Al5N2As3 (I-4m2)

Al5N2As3 was derived from Ga5P2As3 (I-4m2; itself made from GaAs by substitution) by replacing P by N, then replacing Ga by Al.

r2SCAN: meta-GGA DFT (our DFT code), gave the structure
HSE06: hybrid DFT (our DFT code), relaxed for itself
PBEsol: plane-wave DFT (our DFT code), relaxed for itself

Computing times, on virtual CPUs of a shared AMD EPYC server
Method | k-points | One run
r2SCAN (our DFT code) | 7×7×7 | 73 s on 1 CPU
r2SCAN (VASP) | 7×7×7 | not given
PBEsol (our DFT code) | 7×7×7 | 34 s on 1 CPU
r2SCAN+D3(BJ)-ATM (our DFT code) | 7×7×7 | 42 s on 1 CPU
r2SCAN-L (VASP) | 7×7×7 | not given
PBEsol0 (VASP) | 4×4×4 | not given
HSE06 (our DFT code) | 4×4×4 | 91 s on 1 CPU
One run is the wall time to compute the 10-atom cell from scratch, at fixed geometry with those k-points, plus any analysis of its bands, orbitals and charges, which differs between methods. Semilocal runs correct the energies, forces and stresses of HSE06 (our DFT code) for a coarse k-mesh, and a single run's time leaves them out.

The hardness isn't simulated, but is estimated as 0.151 times the shear modulus, by Teter's empirical rule. In tests on known covalent crystals, that was typically within 20% of the measured hardness, and at times 50% off. It leaves out the hardening of real samples by alloying, dopants and other defects. The HSE06 k-mesh is coarse, which can put its gap about 0.1 eV off.

Tetragonal, I-4m2 (No. 119), with a = 3.684 Å, c = 24.724 Å
N 4f (1/2, 0, 0.0297)
Al 2a (0, 0, 0), 4e (0, 0, 0.4345), 4e (0, 0, 0.1884)
As 4f (0, 1/2, 0.1272), 2d (1/2, 0, 1/4)

Band gap (eV): r2SCAN gives 1.61, HSE06 gives 1.91, PBEsol gives 1.15
Formation energy (eV/atom): r2SCAN gives −0.722, HSE06 gives −0.669, PBEsol gives −0.582
Volume per atom (Å³): r2SCAN gives 16.77, HSE06 gives 16.73, PBEsol gives 16.74
Bulk modulus (GPa): PBEsol gives 107
Vickers hardness estimate (GPa): PBEsol gives 8.4
Harmonic-mean electron mass (m_e): r2SCAN gives 0.349, HSE06 gives 0.338

In r2SCAN the gap is indirect; the valence edge is mainly As p. The hybrid PBEsol0 in the program VASP disagrees on the band gap, giving 2.54 eV.

At 0 K, r2SCAN finds no imaginary vibration at the zone centre.